Monoclinic Ca3Al2GaSi2NbO14 from first principles

Ca3Al2GaSi2NbO14 was derived from Ca3Al3Si2NbO14 (P321) by replacing 33.3% of the Al by Ga in an ordered pattern.

Method
We optimised the atoms and lattice with plane-wave r2SCAN in our DFT code, keeping the symmetry. We then ran the hybrid HSE06 (our DFT code) on the result. For comparison we relaxed it with PBEsol (our DFT code).

Computing times, on virtual CPUs of a shared AMD EPYC server
Method | k-points | One run
r2SCAN (our DFT code) | 3×3×4 | 77 s on 1 CPU
PBEsol (our DFT code) | 3×3×4 | 53 s on 1 CPU
r2SCAN+D3(BJ) (our DFT code) | 3×3×4 | 50 s on 1 CPU
MGGAC (VASP) | 3×3×4 | not given
HSE06 (our DFT code) | 2×2×2 | 59 s on 1 CPU
r2SCANh (our DFT code) | 2×2×2 | 80 s on 1 CPU
HSE06+BSE (VASP) | 3×3×5 | not given
One run is the wall time to compute the 23-atom cell from scratch, at fixed geometry with those k-points, plus any analysis of its bands, orbitals and charges, which differs between methods. The time of a method with +BSE in its name includes its semilocal bands and screening, but not the run whose gap it borrows.

Structure
Monoclinic, C2 (No. 5), with a = 13.920 Å, b = 8.045 Å, c = 4.933 Å, β = 90.4°
O 4c (0.1664, 0.500, 0.223), 4c (0.1117, 0.022, 0.755), 4c (0.0714, 0.155, 0.234), 4c (0.0455, 0.817, 0.242), 4c (0.3397, 0.189, 0.320), 4c (0.2649, 0.420, 0.682), 4c (0.0795, 0.398, 0.689)
Ga 2b (0, 0.253, 1/2)
Al 4c (0.3711, 0.372, 0.501)
Si 4c (0.3324, 0.002, 0.453)
Ca 2a (0, 0.576, 0), 4c (0.2887, 0.712, 0.005)
Nb 2a (0, 0.996, 0)

Ca has 8 O at 2.33 to 2.89 Å; Nb has 6 O at 1.98 to 1.99 Å; Al has 4 O at 1.77 to 1.78 Å.

Properties
Property | r2SCAN | HSE06 | PBEsol
Band gap (eV) | 4.39 | 5.51 | 3.87
Formation energy (eV/atom) | −3.137 | n/a | −2.940
Volume per atom (Å³) | 12.01 | n/a | 11.91
Mean static permittivity | 17.2 | n/a | 21.8
Bulk modulus (GPa) | n/a | n/a | 108
Mean electronic permittivity | 3.22 | n/a | 3.49

In r2SCAN the valence edge is mainly O p; the conduction edge is mainly Nb d. Excitons were added by the Bethe-Salpeter equation (HSE06+BSE, in VASP), on PBEsol bands moved rigidly to the gap of HSE06. In tests, such excitons' binding energies lay up to 35% above those of published calculations. The ions are held still. In a polar crystal their screening weakens the real binding, at times severalfold if it is well under 1 eV. The equation's k-mesh and limited bands can put its refractive index 5% off, or 10% near the absorption edge. HSE06's gap is often 1 to 3 eV too narrow in a wide-gap crystal, and about 1 eV in a thin film, which puts the excitons too low by as much, and an index up to 15% too high. In HSE06+BSE, the lowest direct exciton's binding energy is 1.52 eV, the lowest bright exciton's energy is 4.05 eV and the mean refractive index at 589 nm is 1.89. The binding energy counts from the smallest direct gap, and that exciton is bright.

Stability
At 0 K, r2SCAN finds no imaginary vibration at the zone centre.